Relaxed structures: MoNi3Cu4

Superlattices of MoNi3Cu4 and MoNi3Pd4 were built with (100) interfaces. Each has n planes of Cu and then n of Pd, and n was varied. Each stands free: its atoms and lattice relaxed, so the two kinds of layer share one in-plane lattice. The two pure crystals are given unstrained, in the same structure.

MoNi3Cu4 (P-4m2), spin-polarized, relaxed in r2SCAN:
{"group": "P-4m2", "cell": {"a": 3.676, "c": 6.889}, "sites": [["Cu", "1a", 0, 0, 0], ["Cu", "1c", 0.5, 0.5, 0.5], ["Cu", "2g", 0, 0.5, 0.2356], ["Mo", "1d", 0, 0, 0.5], ["Ni", "1b", 0.5, 0.5, 0], ["Ni", "2g", 0, 0.5, 0.7516]]}

MoNi3Cu2Pd2 (Pmm2), 1 + 1 superlattice, relaxed in PBEsol:
{"group": "Pmm2", "cell": {"a": 3.67, "b": 3.706, "c": 7.248}, "sites": [["Cu", "1c", 0.5, 0, 0.2478], ["Cu", "1d", 0.5, 0.5, 0.4908], ["Mo", "1a", 0, 0, 0.4955], ["Ni", "1b", 0, 0.5, 0.2597], ["Ni", "1c", 0.5, 0, 0.7407], ["Ni", "1d", 0.5, 0.5, 0.0052], ["Pd", "1a", 0, 0, 0.0115], ["Pd", "1b", 0, 0.5, 0.7488]]}

MoNi3Cu2Pd2 (Pm), 2 + 2 superlattice, relaxed in PBEsol:
{"group": "Pm", "cell": {"a": 7.261, "b": 3.699, "c": 7.334, "beta": 90.19}, "sites": [["Cu", "1a", 0.2428, 0, 0.7424], ["Cu", "1a", 0.994, 0, 0.5072], ["Cu", "1b", 0.4933, 0.5, 0.7461], ["Cu", "1b", 0.7633, 0.5, 0.5045], ["Mo", "1a", 0.494, 0, 0.9976], ["Mo", "1a", 0.5034, 0, 0.5058], ["Ni", "1a", 0.7442, 0, 0.7404], ["Ni", "1a", 0.7548, 0, 0.2575], ["Ni", "1b", 0.0026, 0.5, 0.7422], ["Ni", "1b", 0.2498, 0.5, 0.5078], ["Ni", "1b", 0.2567, 0.5, 0.9929], ["Ni", "1b", 0.9954, 0.5, 0.2566], ["Pd", "1a", 0.0066, 0, 0.9908], ["Pd", "1a", 0.241, 0, 0.2604], ["Pd", "1b", 0.5074, 0.5, 0.2569], ["Pd", "1b", 0.7507, 0.5, 0.9911]]}

MoNi3Pd4 (P-4m2), relaxed in PBEsol:
{"group": "P-4m2", "cell": {"a": 3.746, "c": 7.477}, "sites": [["Mo", "1d", 0, 0, 0.5], ["Ni", "1b", 0.5, 0.5, 0], ["Ni", "2g", 0, 0.5, 0.7445], ["Pd", "1a", 0, 0, 0], ["Pd", "1c", 0.5, 0.5, 0.5], ["Pd", "2g", 0, 0.5, 0.2484]]}
